Relaxed structures: GeSi2O6

In GeSi2O6, every Ge atom was replaced by Sn or Hf. Each began in the structure of GeSi2O6, and the atoms and the lattice relaxed within its symmetry.

SnSi2O6 (C222), unstable to distortion according to a learned potential, relaxed in PBEsol (GPAW):
{"group": "C222", "cell": {"a": 5.24, "b": 9.543, "c": 5.883}, "sites": [["O", "4h", 0, 0.2307, 0.5], ["O", "8l", 0.2295, 0.3907, 0.1835], ["Si", "4k", 0.25, 0.25, 0.3398], ["Sn", "2b", 0, 0.5, 0]]}

HfSi2O6 (C222), unstable to distortion according to a learned potential, relaxed in PBEsol (GPAW):
{"group": "C222", "cell": {"a": 5.214, "b": 9.878, "c": 6.012}, "sites": [["Hf", "2b", 0, 0.5, 0], ["O", "4h", 0, 0.2225, 0.5], ["O", "8l", 0.2065, 0.3833, 0.1879], ["Si", "4k", 0.25, 0.25, 0.3438]]}

SnSi2O6 (C222), held on the lattice of GeSi2O6, relaxed in PBEsol (GPAW):
{"group": "C222", "cell": {"a": 5.172, "b": 9.084, "c": 5.695}, "sites": [["O", "4h", 0, 0.2506, 0.5], ["O", "8l", 0.2415, 0.1021, 0.177], ["Si", "4k", 0.25, 0.25, 0.3347], ["Sn", "2b", 0, 0.5, 0]]}
